Relaxed structures: TaNbCo3Cu

In TaNbCo3Cu, every Nb atom was replaced by Mo or W. Each began in the structure of TaNbCo3Cu, and the atoms and the lattice relaxed within its symmetry.

TaNbCo3Cu (R3m), relaxed in PBEsol (VASP):
{"group": "R3m", "cell": {"a": 4.764, "c": 11.397}, "sites": [["Co", "9b", 0.1674, 0.3348, 0.4576], ["Cu", "3a", 0, 0, 0.6237], ["Nb", "3a", 0, 0, 0.2527], ["Ta", "3a", 0, 0, 0.0009]]}

TaNbCo3Cu (R3m), relaxed in LDA (our DFT code):
{"group": "R3m", "cell": {"a": 4.726, "c": 11.295}, "sites": [["Co", "9b", 0.1676, 0.3351, 0.4574], ["Cu", "3a", 0, 0, 0.6234], ["Nb", "3a", 0, 0, 0.2529], ["Ta", "3a", 0, 0, 0.0014]]}

TaNbCo3Cu (R3m), relaxed in r2SCAN+rVV10 (our DFT code) (doubtful: a missing or small moment may come from starting with too little spin, or none):
{"group": "R3m", "cell": {"a": 4.775, "c": 11.407}, "sites": [["Co", "9b", 0.1673, 0.3346, 0.4578], ["Cu", "3a", 0, 0, 0.624], ["Nb", "3a", 0, 0, 0.2525], ["Ta", "3a", 0, 0, 0.0001]]}

TaNbCo3Cu (R3m), relaxed in HSEsol (our DFT code) (doubtful: a missing or small moment may come from starting with too little spin, or none):
{"group": "R3m", "cell": {"a": 4.77, "c": 11.21}, "sites": [["Co", "9b", 0.1671, 0.3342, 0.4577], ["Cu", "3a", 0, 0, 0.6239], ["Nb", "3a", 0, 0, 0.2553], ["Ta", "3a", 0, 0, 0.9978]]}

TaMoCo3Cu (R3m), spin-polarized, relaxed in PBEsol (VASP):
{"group": "R3m", "cell": {"a": 4.718, "c": 11.323}, "sites": [["Co", "9b", 0.167, 0.3341, 0.4564], ["Cu", "3a", 0, 0, 0.6222], ["Mo", "3a", 0, 0, 0.2553], ["Ta", "3a", 0, 0, 0.0034]]}

TaMoCo3Cu (R3m), spin-polarized, relaxed in LDA (our DFT code) (doubtful):
{"group": "R3m", "cell": {"a": 4.681, "c": 11.214}, "sites": [["Co", "9b", 0.1671, 0.3342, 0.4564], ["Cu", "3a", 0, 0, 0.6223], ["Mo", "3a", 0, 0, 0.2549], ["Ta", "3a", 0, 0, 0.0035]]}

TaMoCo3Cu (R3m), spin-polarized, relaxed in r2SCAN+rVV10 (our DFT code):
{"group": "R3m", "cell": {"a": 4.705, "c": 11.922}, "sites": [["Co", "9b", 0.0005, 0.5003, 0.8748], ["Cu", "3a", 0, 0, 0.3749], ["Mo", "3a", 0, 0, 0.7529], ["Ta", "3a", 0, 0, 0.998]]}

TaMoCo3Cu (R3m), spin-polarized, relaxed in HSE06 (our DFT code):
{"group": "R3m", "cell": {"a": 4.729, "c": 12.273}, "sites": [["Co", "9b", 0.1667, 0.3334, 0.2082], ["Cu", "3a", 0, 0, 0.3751], ["Mo", "3a", 0, 0, 0.757], ["Ta", "3a", 0, 0, 0.9934]]}

TaMoCo3Cu (R3m), spin-polarized, relaxed in HSEsol (our DFT code):
{"group": "R3m", "cell": {"a": 4.681, "c": 12.104}, "sites": [["Co", "9b", 0.0001, 0.5001, 0.8748], ["Cu", "3a", 0, 0, 0.375], ["Mo", "3a", 0, 0, 0.7558], ["Ta", "3a", 0, 0, 0.9949]]}

TaWCo3Cu (R3m), spin-polarized, relaxed in r2SCAN (our DFT code):
{"group": "R3m", "cell": {"a": 4.714, "c": 11.962}, "sites": [["Co", "9b", 0.1668, 0.3336, 0.4588], ["Cu", "3a", 0, 0, 0.6253], ["Ta", "3a", 0, 0, 0.0019], ["W", "3a", 0, 0, 0.2465]]}

TaWCo3Cu (R3m), spin-polarized, relaxed in PBEsol (VASP):
{"group": "R3m", "cell": {"a": 4.719, "c": 11.324}, "sites": [["Co", "9b", 0.0001, 0.5001, 0.1237], ["Cu", "3a", 0, 0, 0.6233], ["Ta", "3a", 0, 0, 0.0017], ["W", "3a", 0, 0, 0.2538]]}

TaWCo3Cu (R3m), spin-polarized, relaxed in LDA (our DFT code):
{"group": "R3m", "cell": {"a": 4.682, "c": 11.219}, "sites": [["Co", "9b", 0.1667, 0.3334, 0.457], ["Cu", "3a", 0, 0, 0.6232], ["Ta", "3a", 0, 0, 0.0019], ["W", "3a", 0, 0, 0.2538]]}

TaWCo3Cu (R3m), spin-polarized, relaxed in r2SCAN+rVV10 (our DFT code):
{"group": "R3m", "cell": {"a": 4.7, "c": 11.916}, "sites": [["Co", "9b", 0.0003, 0.5001, 0.8746], ["Cu", "3a", 0, 0, 0.3747], ["Ta", "3a", 0, 0, 0.9981], ["W", "3a", 0, 0, 0.7534]]}

TaWCo3Cu (R3m), spin-polarized, relaxed in HSE06 (our DFT code):
{"group": "R3m", "cell": {"a": 4.729, "c": 12.214}, "sites": [["Co", "9b", 0.1667, 0.3334, 0.2078], ["Cu", "3a", 0, 0, 0.3747], ["Ta", "3a", 0, 0, 0.9954], ["W", "3a", 0, 0, 0.7566]]}

TaWCo3Cu (R3m), spin-polarized, relaxed in HSEsol (our DFT code):
{"group": "R3m", "cell": {"a": 4.685, "c": 12.065}, "sites": [["Co", "9b", 0.1667, 0.3334, 0.4588], ["Cu", "3a", 0, 0, 0.6253], ["Ta", "3a", 0, 0, 0.0036], ["W", "3a", 0, 0, 0.2446]]}
